Relaxed structures: NbSiAs

In NbSiAs, every As atom was replaced by P or Bi. Each began in the structure of NbSiAs, and the atoms and the lattice relaxed within its symmetry.

NbSiP (P4/nmm), held on the lattice of NbSiAs, relaxed in PBEsol (VASP):
{"group": "P4/nmm", "origin": 2, "cell": {"a": 3.475, "c": 7.874}, "sites": [["Nb", "2c", 0.25, 0.25, 0.7362], ["P", "2c", 0.25, 0.25, 0.3911], ["Si", "2a", 0.25, 0.75, 0]]}

NbSiP (P4/nmm), held on the lattice of NbSiAs, relaxed in r2SCAN (VASP):
{"group": "P4/nmm", "origin": 2, "cell": {"a": 3.501, "c": 7.916}, "sites": [["Nb", "2c", 0.25, 0.25, 0.7367], ["P", "2c", 0.25, 0.25, 0.3881], ["Si", "2a", 0.25, 0.75, 0]]}
